Crystal record: RbTlBi2O4 (C2)

This crystal was derived from RbKBi2O4 (C2; itself made from KBiO2 by substitution) by replacing K by Tl.

PBE: plane-wave DFT (VASP), gave the structure
HSE06@PBE: hybrid DFT (GPAW), at the PBE geometry
SevenNet-0+D3(BJ): machine-learned potential, relaxed for itself

Computing times, on virtual CPUs of a shared server
Method | k-points | One run
PBE (VASP) | 5×5×5 | not given
r2SCAN+D3(BJ) (GPAW) | 5×5×5 | 5.4 min on 8 CPUs
HSE06@PBE (GPAW) | 3×3×3 | 2.9 min on 4 CPUs
SevenNet-0+D3(BJ) | n/a | under 1 s on 1 CPU
One run is the wall time to compute the 8-atom cell from scratch, at fixed geometry with those k-points, plus any analysis of its bands, orbitals and charges, which differs between methods.

The HSE06@PBE k-mesh misses a band edge, which was reached by a step of 0.66 eV along the PBE bands. Spin-orbit coupling is left out of the properties listed below, though the crystal holds Bi and Tl. In PBE, the conduction edge lies off the points of symmetry and was only roughly located, which at times puts the electron mass 10% or more off.

data_RbTlBi2O4
_symmetry_space_group_name_H-M 'C2'
_symmetry_Int_Tables_number 5
_cell_length_a 7.869
_cell_length_b 9.734
_cell_length_c 5.958
_cell_angle_alpha 90
_cell_angle_beta 125.64
_cell_angle_gamma 90
loop_
_atom_site_label
_atom_site_fract_x
_atom_site_fract_y
_atom_site_fract_z
O1 0.205 0.0372 0.47
O2 0.3021 0.4534 0.0288
Tl1 0 0.3758 0.5
Rb1 0 0.6464 0
Bi1 0 0.9088 0.5
Bi2 0 0.0879 0

Property | Method and value
Band gap (eV) | PBE gives 1.96, HSE06@PBE gives 2.96
Formation energy (eV/atom) | PBE gives −1.155, SevenNet-0+D3(BJ) gives −1.240
Volume per atom (Å³) | PBE gives 23.18, SevenNet-0+D3(BJ) gives 20.86
Bulk modulus (GPa) | SevenNet-0+D3(BJ) gives 25
Harmonic-mean electron mass (m_e) | PBE gives 0.603
Harmonic-mean hole mass (m_e) | PBE gives 1.61

In PBE the gap is indirect; the valence edge is mainly O p. Local-orbital PBE+D4 in the program CP2K has no result, as it relaxes the crystal to another structure.

At 0 K, SevenNet-0+D3(BJ) finds no imaginary vibration in a supercell of 64 atoms.